Relaxed structures: InSe

In InSe, one In atom in 16 (site 2 of 2) was replaced by Sr or Y. All runs used one cell of 32 atoms, in which the atoms and the lattice relaxed.

InSe (P-6m2), relaxed in LDA (CP2K):
{"group": "P-6m2", "cell": {"a": 3.985, "c": 16.417}, "sites": [["In", "2g", 0, 0, 0.0837], ["In", "2i", "2/3", "1/3", 0.4163], ["Se", "2g", 0, 0, 0.3387], ["Se", "2h", "1/3", "2/3", 0.1613]]}

Sr substituting for In (site 2 of 2) in InSe (P-6m2), 1 in 16, spin-polarized, relaxed in HSE06+D3 (VASP):
{"group": "P3m1", "cell": {"a": 8.141, "c": 17.244}, "sites": [["In", "1a", 0, 0, 0.6171], ["In", "1b", "1/3", "2/3", 0.0804], ["In", "1b", "1/3", "2/3", 0.9181], ["In", "3d", 0.3325, 0.1663, 0.9189], ["In", "3d", 0.333, 0.1665, 0.0807], ["In", "3d", 0.5001, 0.0003, 0.5775], ["In", "3d", 0.5052, 0.0104, 0.4133], ["Se", "1b", "1/3", "2/3", 0.3506], ["Se", "1b", "1/3", "2/3", 0.6489], ["Se", "1c", "2/3", "1/3", 0.1505], ["Se", "1c", "2/3", "1/3", 0.8484], ["Se", "3d", 0.1665, 0.333, 0.8469], ["Se", "3d", 0.1669, 0.3338, 0.1516], ["Se", "3d", 0.3504, 0.1752, 0.3389], ["Se", "3d", 0.3545, 0.1772, 0.6597], ["Sr", "1a", 0, 0, 0.4239]]}

Sr substituting for In (site 2 of 2) in InSe (P-6m2), 1 in 16, spin-polarized, relaxed in rVV10 (our DFT code):
{"group": "P3m1", "cell": {"a": 8.312, "c": 16.786}, "sites": [["In", "1a", 0, 0, 0.615], ["In", "1b", "1/3", "2/3", 0.0846], ["In", "1b", "1/3", "2/3", 0.9149], ["In", "3d", 0.3317, 0.1658, 0.915], ["In", "3d", 0.3326, 0.1663, 0.0839], ["In", "3d", 0.5002, 0.0004, 0.5821], ["In", "3d", 0.5043, 0.0086, 0.4107], ["Se", "1b", "1/3", "2/3", 0.3421], ["Se", "1b", "1/3", "2/3", 0.6576], ["Se", "1c", "2/3", "1/3", 0.1569], ["Se", "1c", "2/3", "1/3", 0.841], ["Se", "3d", 0.1667, 0.3334, 0.1595], ["Se", "3d", 0.1669, 0.3338, 0.839], ["Se", "3d", 0.3501, 0.1751, 0.332], ["Se", "3d", 0.353, 0.1765, 0.6674], ["Sr", "1a", 0, 0, 0.419]]}

Sr substituting for In (site 2 of 2) in InSe (P-6m2), 1 in 16, spin-polarized, relaxed in r2SCAN+D3(BJ) (our DFT code):
{"group": "P3m1", "cell": {"a": 8.125, "c": 16.954}, "sites": [["In", "1a", 0, 0, 0.6187], ["In", "1b", "1/3", "2/3", 0.0817], ["In", "1b", "1/3", "2/3", 0.9167], ["In", "3d", 0.3317, 0.1658, 0.9175], ["In", "3d", 0.3324, 0.1662, 0.0818], ["In", "3d", 0.5002, 0.0005, 0.5787], ["In", "3d", 0.5051, 0.0101, 0.4118], ["Se", "1b", "1/3", "2/3", 0.3466], ["Se", "1b", "1/3", "2/3", 0.6522], ["Se", "1c", "2/3", "1/3", 0.1529], ["Se", "1c", "2/3", "1/3", 0.8457], ["Se", "3d", 0.1666, 0.3332, 0.8432], ["Se", "3d", 0.1669, 0.3339, 0.155], ["Se", "3d", 0.3484, 0.1742, 0.3357], ["Se", "3d", 0.355, 0.1775, 0.6632], ["Sr", "1a", 0, 0, 0.4247]]}

Sr substituting for In (site 2 of 2) in InSe (P-6m2), 1 in 16, spin-polarized, relaxed in vdW-DF2 (VASP):
{"group": "P3m1", "cell": {"a": 8.614, "c": 17.279}, "sites": [["In", "1a", 0, 0, 0.607], ["In", "1b", "1/3", "2/3", 0.0847], ["In", "1b", "1/3", "2/3", 0.9152], ["In", "3d", 0.3321, 0.1661, 0.9149], ["In", "3d", 0.3329, 0.1664, 0.0838], ["In", "3d", 0.5001, 0.0002, 0.5837], ["In", "3d", 0.5039, 0.0078, 0.4128], ["Se", "1b", "1/3", "2/3", 0.3467], ["Se", "1b", "1/3", "2/3", 0.6559], ["Se", "1c", "2/3", "1/3", 0.1536], ["Se", "1c", "2/3", "1/3", 0.8439], ["Se", "3d", 0.1665, 0.333, 0.1561], ["Se", "3d", 0.1669, 0.3338, 0.8428], ["Se", "3d", 0.3476, 0.1738, 0.6636], ["Se", "3d", 0.3561, 0.1781, 0.3364], ["Sr", "1a", 0, 0, 0.4107]]}

Sr substituting for In (site 2 of 2) in InSe (P-6m2), 1 in 16, spin-polarized, relaxed in r2SCAN+rVV10 (our DFT code):
{"group": "P3m1", "cell": {"a": 8.116, "c": 16.918}, "sites": [["In", "1a", 0, 0, 0.6195], ["In", "1b", "1/3", "2/3", 0.0818], ["In", "1b", "1/3", "2/3", 0.9165], ["In", "3d", 0.3315, 0.1658, 0.9174], ["In", "3d", 0.3323, 0.1661, 0.082], ["In", "3d", 0.5002, 0.0004, 0.5788], ["In", "3d", 0.505, 0.0101, 0.4115], ["Se", "1b", "1/3", "2/3", 0.3458], ["Se", "1b", "1/3", "2/3", 0.6528], ["Se", "1c", "2/3", "1/3", 0.1535], ["Se", "1c", "2/3", "1/3", 0.8453], ["Se", "3d", 0.1666, 0.3332, 0.8425], ["Se", "3d", 0.167, 0.3339, 0.1557], ["Se", "3d", 0.3479, 0.174, 0.335], ["Se", "3d", 0.3556, 0.1778, 0.6639], ["Sr", "1a", 0, 0, 0.4251]]}

Y substituting for In (site 2 of 2) in InSe (P-6m2), 1 in 16, relaxed in HSE06+D3 (VASP):
{"group": "P3m1", "cell": {"a": 8.106, "c": 17.176}, "sites": [["In", "1a", 0, 0, 0.5744], ["In", "1b", "1/3", "2/3", 0.0811], ["In", "1b", "1/3", "2/3", 0.9183], ["In", "3d", 0.0001, 0.5, 0.4253], ["In", "3d", 0.3329, 0.1664, 0.9173], ["In", "3d", 0.3332, 0.1666, 0.0796], ["In", "3d", 0.5031, 0.0063, 0.5884], ["Se", "1b", "1/3", "2/3", 0.3521], ["Se", "1b", "1/3", "2/3", 0.6548], ["Se", "1c", "2/3", "1/3", 0.1509], ["Se", "1c", "2/3", "1/3", 0.8461], ["Se", "3d", 0.1662, 0.3324, 0.1525], ["Se", "3d", 0.1671, 0.3342, 0.8459], ["Se", "3d", 0.3285, 0.1642, 0.6579], ["Se", "3d", 0.3615, 0.1808, 0.3431], ["Y", "1a", 0, 0, 0.3926]]}

Y substituting for In (site 2 of 2) in InSe (P-6m2), 1 in 16, relaxed in rVV10 (our DFT code):
{"group": "P3m1", "cell": {"a": 8.297, "c": 16.704}, "sites": [["In", "1a", 0, 0, 0.5713], ["In", "1b", "1/3", "2/3", 0.0865], ["In", "1b", "1/3", "2/3", 0.9158], ["In", "3d", 0.0036, 0.5018, 0.4226], ["In", "3d", 0.3325, 0.1662, 0.9137], ["In", "3d", 0.3325, 0.1662, 0.0834], ["In", "3d", 0.5025, 0.0051, 0.5931], ["Se", "1b", "1/3", "2/3", 0.3429], ["Se", "1b", "1/3", "2/3", 0.664], ["Se", "1c", "2/3", "1/3", 0.1573], ["Se", "1c", "2/3", "1/3", 0.8391], ["Se", "3d", 0.1656, 0.3313, 0.1612], ["Se", "3d", 0.1675, 0.3349, 0.8388], ["Se", "3d", 0.3247, 0.1624, 0.6636], ["Se", "3d", 0.3622, 0.1811, 0.3371], ["Y", "1a", 0, 0, 0.3821]]}

Y substituting for In (site 2 of 2) in InSe (P-6m2), 1 in 16, relaxed in r2SCAN+D3(BJ) (our DFT code):
{"group": "P3m1", "cell": {"a": 8.097, "c": 16.932}, "sites": [["In", "1a", 0, 0, 0.5751], ["In", "1b", "1/3", "2/3", 0.0827], ["In", "1b", "1/3", "2/3", 0.9177], ["In", "3d", 0.0002, 0.5001, 0.4239], ["In", "3d", 0.3326, 0.1663, 0.9164], ["In", "3d", 0.3326, 0.1663, 0.0808], ["In", "3d", 0.5031, 0.0062, 0.5894], ["Se", "1b", "1/3", "2/3", 0.3486], ["Se", "1b", "1/3", "2/3", 0.6576], ["Se", "1c", "2/3", "1/3", 0.1532], ["Se", "1c", "2/3", "1/3", 0.8436], ["Se", "3d", 0.1661, 0.3323, 0.1559], ["Se", "3d", 0.1673, 0.3346, 0.8431], ["Se", "3d", 0.3283, 0.1641, 0.6607], ["Se", "3d", 0.3614, 0.1807, 0.3399], ["Y", "1a", 0, 0, 0.3912]]}

Y substituting for In (site 2 of 2) in InSe (P-6m2), 1 in 16, relaxed in vdW-DF2 (VASP):
{"group": "P3m1", "cell": {"a": 8.568, "c": 17.256}, "sites": [["In", "1a", 0, 0, 0.5669], ["In", "1b", "1/3", "2/3", 0.0858], ["In", "1b", "1/3", "2/3", 0.916], ["In", "3d", 0.0045, 0.5023, 0.4235], ["In", "3d", 0.3328, 0.1664, 0.9146], ["In", "3d", 0.3333, 0.1667, 0.0833], ["In", "3d", 0.5027, 0.0054, 0.5931], ["Se", "1b", "1/3", "2/3", 0.3462], ["Se", "1b", "1/3", "2/3", 0.6606], ["Se", "1c", "2/3", "1/3", 0.155], ["Se", "1c", "2/3", "1/3", 0.8427], ["Se", "3d", 0.1657, 0.3315, 0.1575], ["Se", "3d", 0.1672, 0.3344, 0.8425], ["Se", "3d", 0.3243, 0.1622, 0.6591], ["Se", "3d", 0.3589, 0.1795, 0.342], ["Y", "1a", 0, 0, 0.3798]]}

Y substituting for In (site 2 of 2) in InSe (P-6m2), 1 in 16, relaxed in r2SCAN+rVV10 (our DFT code):
{"group": "P3m1", "cell": {"a": 8.089, "c": 16.9}, "sites": [["In", "1a", 0, 0, 0.5755], ["In", "1b", "1/3", "2/3", 0.0828], ["In", "1b", "1/3", "2/3", 0.9175], ["In", "3d", 0, 0.5, 0.4238], ["In", "3d", 0.3324, 0.1662, 0.0809], ["In", "3d", 0.3325, 0.1662, 0.9161], ["In", "3d", 0.5032, 0.0064, 0.5896], ["Se", "1b", "1/3", "2/3", 0.3482], ["Se", "1b", "1/3", "2/3", 0.6582], ["Se", "1c", "2/3", "1/3", 0.1536], ["Se", "1c", "2/3", "1/3", 0.843], ["Se", "3d", 0.1661, 0.3323, 0.1565], ["Se", "3d", 0.1673, 0.3346, 0.8425], ["Se", "3d", 0.3283, 0.1642, 0.6614], ["Se", "3d", 0.3615, 0.1808, 0.3392], ["Y", "1a", 0, 0, 0.3912]]}

Y substituting for In (site 2 of 2) in InSe (P-6m2), 1 in 16, relaxed in LDA (CP2K):
{"group": "P3m1", "cell": {"a": 8.003, "c": 16.516}, "sites": [["In", "1a", 0, 0, 0.577], ["In", "1b", "1/3", "2/3", 0.0834], ["In", "1b", "1/3", "2/3", 0.9164], ["In", "3d", 0.001, 0.5005, 0.4229], ["In", "3d", 0.3326, 0.1663, 0.0816], ["In", "3d", 0.3326, 0.1663, 0.9151], ["In", "3d", 0.5031, 0.0062, 0.5904], ["Se", "1b", "1/3", "2/3", 0.3444], ["Se", "1b", "1/3", "2/3", 0.6616], ["Se", "1c", "2/3", "1/3", 0.1568], ["Se", "1c", "2/3", "1/3", 0.8394], ["Se", "3d", 0.1661, 0.3322, 0.1594], ["Se", "3d", 0.1673, 0.3345, 0.839], ["Se", "3d", 0.3283, 0.1641, 0.6648], ["Se", "3d", 0.3591, 0.1796, 0.3364], ["Y", "1a", 0, 0, 0.3923]]}
